Crystal record: HfZr3S6Se2 (P2/m)

The starting structure is that of ZrS2 (P-3m1), with 1/4 of the S replaced by Se and 1/4 of the Zr replaced by Hf in one ordered arrangement.

How was it computed?
Structure relaxed by r2SCAN+D3(BJ) in our DFT code. Relaxed separately: rVV10 (our DFT code), the machine-learned potential MACE-MPA-0+D3(BJ) and the hybrid HSE06+D3(BJ) (our DFT code).

Computing times, on virtual CPUs of a shared AMD EPYC server
Method | k-points | One run
r2SCAN+D3(BJ) (our DFT code) | 4×7×2 | 77 s on 1 CPU
r2SCAN+D3(BJ) (VASP) | 4×7×2 | not given
rVV10 (our DFT code) | 4×7×2 | 37 s on 1 CPU
r2SCAN+rVV10 (our DFT code) | 4×7×2 | 40 s on 1 CPU
HISS+SOC (our DFT code) | 2×4×1 | 3.4 min on 2 CPUs
HSE06+D3(BJ) (our DFT code) | 2×3×1 | 38 s on 1 CPU
MACE-MPA-0+D3(BJ) | n/a | under 1 s on 1 CPU
One run is the wall time to compute the 12-atom cell from scratch, at fixed geometry with those k-points, plus any analysis of its bands, orbitals and charges, which differs between methods. Semilocal runs correct the energies, forces and stresses of HSE06+D3(BJ) (our DFT code) for a coarse k-mesh, and a single run's time leaves them out.

The formation energy's elemental references include the S8 molecule. HSE06+D3(BJ) (our DFT code): In tests on layered crystals, this functional made a layer's own lattice about 1% too small, and put the layers about 3% too close.

Where are the atoms?
The crystal is monoclinic (P2/m). Its primitive cell in fractional coordinates:
a, b, c = 6.386, 3.692, 11.919 Å; α, β, γ = 90°, 90.13°, 90°
S 0.1673 0.5 0.1202
S 0.8327 0.5 0.8798
S 0.3295 0 0.3814
S 0.6669 0 0.1201
S 0.3331 0 0.8799
S 0.6705 0 0.6186
Se 0.8361 0.5 0.3657
Se 0.1639 0.5 0.6343
Zr 0 0 0
Zr 0.5 0.5 0
Zr 0.5 0.5 0.5
Hf 0 0 0.5

Hf has 2 S at 2.54 and 4 Se at 2.66 Å.

What is known of its stability?
At 0 K, rVV10 finds no imaginary vibration at the zone centre.

What does the calculation predict?
Method | Formation energy (eV/atom) | Bulk modulus (GPa) | Shear modulus (GPa)
r2SCAN+D3(BJ) | −1.801 | n/a | n/a
rVV10 | −1.597 | 38 | 24
MACE-MPA-0+D3(BJ) | −1.570 | 37 | 24
HSE06+D3(BJ) | −1.780 | 45 | 32

The tight-binding model GFN1-xTB has no result, as it relaxes the crystal to another structure.